Trigonal SmInTe2 from first principles

This crystal was modelled from SmTlTe2 (R-3m) by replacing Tl by In.

Method
The geometry is from PBEsol (VASP, 500 eV cutoff) under symmetry constraints. Single-point runs followed with PBEsol+SOC (VASP). Values from the machine-learned potential PET-OMat-S follow a separate relaxation.

Computing times, on virtual CPUs of a shared AMD EPYC server
Method | k-points | One run
PBEsol (VASP) | 10×10×10 | 7.4 min on 8 CPUs
PBEsol+SOC (VASP) | 10×10×10 | 22 min on 6 CPUs
rMS-RPBEl (VASP) | 10×10×10 | 69 min on 2 CPUs
PET-OMat-S | n/a | under 1 s on 1 CPU
One run is the wall time to compute the 4-atom cell from scratch, at fixed geometry with those k-points, plus any analysis of its bands, orbitals and charges, which differs between methods.

PBEsol: Without U the 4f levels lie too near the Fermi level. PBEsol+SOC: Without U the 4f levels lie too near the Fermi level; the spins' axis needn't be the easy one; such a functional's orbital moments tend to be too small, by 30 to 50% in metallic Fe and Co and several times over in CoO; the orbital moments and any gap depend on which of an open shell's states the run finds, which needn't be the lowest. The spins were started parallel, and another order may lie lower.

Structure
Trigonal, R-3m (No. 166, hexagonal axes), with a = 4.414 Å, c = 23.101 Å
Te 6c (0, 0, 0.2469)
Sm 3b (0, 0, 1/2)
In 3a (0, 0, 0)

Stability
At 0 K, PET-OMat-S finds no imaginary vibration in a supercell of 16 atoms.

Properties
Property | PBEsol | PBEsol+SOC | PET-OMat-S
Formation energy (eV/atom) | −0.894 | n/a | −1.006
Spin moment per atom (μB) | 1.39 | 1.37 | n/a
Volume per atom (Å³) | 32.49 | n/a | 35.38
Bulk modulus (GPa) | n/a | n/a | 28

It has no band gap in PBEsol, and the states at the Fermi level are mainly Sm f. The hybrid HSE06 in the program VASP has no result, as it failed a test of convergence.